Relaxed structures: Pb2OS

In Pb2OS, every S atom was replaced by Se or Te. Each began in the structure of Pb2OS, and the atoms and the lattice relaxed within its symmetry.

Pb2OS (P-4m2), unstable to distortion according to a learned potential, relaxed in rev-vdW-DF2 (VASP):
{"group": "P-4m2", "cell": {"a": 4.7, "c": 4.117}, "sites": [["O", "1b", 0.5, 0.5, 0], ["Pb", "2g", 0, 0.5, 0.298], ["S", "1a", 0, 0, 0]]}

Pb2OSe (P-4m2), unstable to distortion according to a learned potential, relaxed in rev-vdW-DF2 (VASP):
{"group": "P-4m2", "cell": {"a": 4.853, "c": 4.065}, "sites": [["O", "1b", 0.5, 0.5, 0], ["Pb", "2g", 0, 0.5, 0.3202], ["Se", "1a", 0, 0, 0]]}

Pb2OTe (P-4m2), unstable to distortion according to a learned potential, relaxed in rev-vdW-DF2 (VASP):
{"group": "P-4m2", "cell": {"a": 5.05, "c": 4.129}, "sites": [["O", "1b", 0.5, 0.5, 0], ["Pb", "2g", 0, 0.5, 0.3616], ["Te", "1a", 0, 0, 0]]}

Pb2OSe (P-4m2), held on the lattice of Pb2OS, relaxed in rev-vdW-DF2 (VASP):
{"group": "P-4m2", "cell": {"a": 4.7, "c": 4.116}, "sites": [["O", "1b", 0.5, 0.5, 0], ["Pb", "2g", 0, 0.5, 0.3307], ["Se", "1a", 0, 0, 0]]}
